Orthorhombic AsAl2B3N6 from first principles

AsAl2B3N6 was built from GaAl2B3N6 (Amm2; itself made from BN by substitution) by replacing Ga by As.

How was it computed?
We optimised the atoms and lattice with plane-wave PBE+D3(BJ) in VASP, keeping the symmetry.

Computing times, on virtual CPUs of a shared server
Method | k-points | One run
PBE+D3(BJ) (VASP) | 11×11×6 | 4.7 min on 2 CPUs
One run is the wall time to compute the 12-atom cell from scratch, at fixed geometry with those k-points, plus any analysis of its bands, orbitals and charges, which differs between methods.

A machine-learned potential finds that this structure, once disturbed, distorts and gains at least 414 meV per atom. The density of states is a broadened average over interpolated bands, and can be 20% or more from the value at the Fermi level itself.

Where are the atoms?
The crystal is orthorhombic (Amm2). Its primitive cell in extended XYZ format, in Å:
12
Lattice="0 2.7798 0 0 -1.3899 -7.6573 -6.1902 0 0" pbc="T T T"
B 0 1.39 -6.528
B 0 0 -4.211
B -3.095 1.39 -3.657
N 0 0 -5.746
N -3.095 1.39 -6.941
N 0 1.39 -3.478
N -3.095 0 -4.219
N 0 0 -0.338
N -3.095 1.39 -2.251
Al -3.095 0 -5.965
Al 0 1.39 -1.502
As -3.095 0 -1.107

What does the calculation predict?
Formation energy (eV/atom): PBE+D3(BJ) gives −0.311
Volume per atom (Å³): PBE+D3(BJ) gives 10.98
Density of states within 0.4 eV of E_F (states/eV per atom): PBE+D3(BJ) gives 0.28

It has no band gap in PBE+D3(BJ).